Relaxed structures: MoSSe

Biaxial strain was applied to MoSSe in the (0001) plane. Positive strain is tensile. The atoms and the rest of the lattice relaxed, so that the only stress is the imposed one.

MoSSe (P-6m2), +0.8% biaxial strain in the (0001) plane, relaxed in PBE+D3(BJ) (VASP):
{"group": "P-6m2", "cell": {"a": 3.236, "c": 12.363}, "sites": [["Mo", "1d", "1/3", "2/3", 0.5], ["Mo", "1e", "2/3", "1/3", 0], ["S", "2i", "2/3", "1/3", 0.3757], ["Se", "2h", "1/3", "2/3", 0.1368]]}

MoSSe (P-6m2), +1.6% biaxial strain in the (0001) plane, relaxed in PBE+D3(BJ) (VASP):
{"group": "P-6m2", "cell": {"a": 3.262, "c": 12.328}, "sites": [["Mo", "1d", "1/3", "2/3", 0.5], ["Mo", "1e", "2/3", "1/3", 0], ["S", "2i", "2/3", "1/3", 0.3759], ["Se", "2h", "1/3", "2/3", 0.1364]]}

MoSSe (P-6m2), +1.6% biaxial strain in the (0001) plane, other dimensions held, relaxed in PBE+D3(BJ) (VASP):
{"group": "P-6m2", "cell": {"a": 3.262, "c": 12.399}, "sites": [["Mo", "1d", "1/3", "2/3", 0.5], ["Mo", "1e", "2/3", "1/3", 0], ["S", "2i", "2/3", "1/3", 0.3766], ["Se", "2h", "1/3", "2/3", 0.1357]]}
